Relaxed structures: Fe3Ge2

In Fe3Ge2, every Fe atom was replaced by Cr or Co. Each began in the structure of Fe3Ge2, and the atoms and the lattice relaxed within its symmetry.

Fe3Ge2 (P-6m2), spin-polarized, relaxed in LDA (VASP):
{"group": "P-6m2", "cell": {"a": 3.903, "c": 4.773}, "sites": [["Fe", "1e", "2/3", "1/3", 0], ["Fe", "2g", 0, 0, 0.254], ["Ge", "1c", "1/3", "2/3", 0], ["Ge", "1f", "2/3", "1/3", 0.5]]}

Fe3Ge2 (P-6m2), spin-polarized, relaxed in r2SCAN (our DFT code) (doubtful):
{"group": "P-6m2", "cell": {"a": 4.003, "c": 4.958}, "sites": [["Fe", "1e", "2/3", "1/3", 0], ["Fe", "2g", 0, 0, 0.2565], ["Ge", "1c", "1/3", "2/3", 0], ["Ge", "1f", "2/3", "1/3", 0.5]]}

Cr3Ge2 (P-6m2), relaxed in LDA (VASP):
{"group": "P-6m2", "cell": {"a": 4.026, "c": 4.708}, "sites": [["Cr", "1e", "2/3", "1/3", 0], ["Cr", "2g", 0, 0, 0.2614], ["Ge", "1c", "1/3", "2/3", 0], ["Ge", "1f", "2/3", "1/3", 0.5]]}

Co3Ge2 (P-6m2), spin-polarized, relaxed in PBEsol (our DFT code):
{"group": "P-6m2", "cell": {"a": 3.873, "c": 4.796}, "sites": [["Co", "1e", "2/3", "1/3", 0], ["Co", "2g", 0, 0, 0.2577], ["Ge", "1c", "1/3", "2/3", 0], ["Ge", "1f", "2/3", "1/3", 0.5]]}

Co3Ge2 (P-6m2), spin-polarized, relaxed in LDA (VASP) (doubtful):
{"group": "P-6m2", "cell": {"a": 3.831, "c": 4.781}, "sites": [["Co", "1e", "2/3", "1/3", 0], ["Co", "2g", 0, 0, 0.2556], ["Ge", "1c", "1/3", "2/3", 0], ["Ge", "1f", "2/3", "1/3", 0.5]]}

Co3Ge2 (P-6m2), spin-polarized, relaxed in r2SCAN (our DFT code) (doubtful):
{"group": "P-6m2", "cell": {"a": 3.907, "c": 4.835}, "sites": [["Co", "1e", "2/3", "1/3", 0], ["Co", "2g", 0, 0, 0.2577], ["Ge", "1c", "1/3", "2/3", 0], ["Ge", "1f", "2/3", "1/3", 0.5]]}
